Computed properties of Mo3CAs2 (P-6m2)

Mo3CAs2 was derived from W3CN2 (P-6m2; itself made from WN by substitution) by replacing W by Mo, then replacing N by As.

Structure relaxed by PBE in the program GPAW. Relaxed separately: the machine-learned potential PET-OMAD-S and LDA (VASP).

Computing times, on virtual CPUs of a shared server
Method | k-points | One run
PBE (GPAW) | 14×14×4 | 2.1 min on 4 CPUs
LDA (VASP) | 14×14×4 | not given
r2SCAN (VASP) | 14×14×4 | not given
PET-OMAD-S | n/a | under 1 s on 1 CPU
One run is the wall time to compute the 6-atom cell from scratch, at fixed geometry with those k-points, plus any analysis of its bands, orbitals and charges, which differs between methods.

The density of states is a broadened average over interpolated bands, and can be 20% or more from the value at the Fermi level itself. The formation energy's elemental references include diamond-cubic C.

data_Mo3CAs2
_symmetry_space_group_name_H-M 'P-6m2'
_symmetry_Int_Tables_number 187
_cell_length_a 3.144
_cell_length_b 3.144
_cell_length_c 9.905
_cell_angle_alpha 90
_cell_angle_beta 90
_cell_angle_gamma 120
loop_
_atom_site_label
_atom_site_fract_x
_atom_site_fract_y
_atom_site_fract_z
C1 0.6667 0.3333 0
As1 0.6667 0.3333 0.3186
Mo1 0 0 0.1367
Mo2 0 0 0.5

At 0 K, PET-OMAD-S finds no imaginary vibration in a supercell of 24 atoms.

Formation energy (eV/atom): PBE gives −0.068, LDA gives −0.131
Volume per atom (Å³): PBE gives 14.13, PET-OMAD-S gives 13.65, LDA gives 13.53
Bulk modulus (GPa): PET-OMAD-S gives 232
Density of states at E_F (states/eV per atom): PBE gives 0.54, LDA gives 0.50

It has no band gap in PBE, and the states at the Fermi level are mainly Mo d.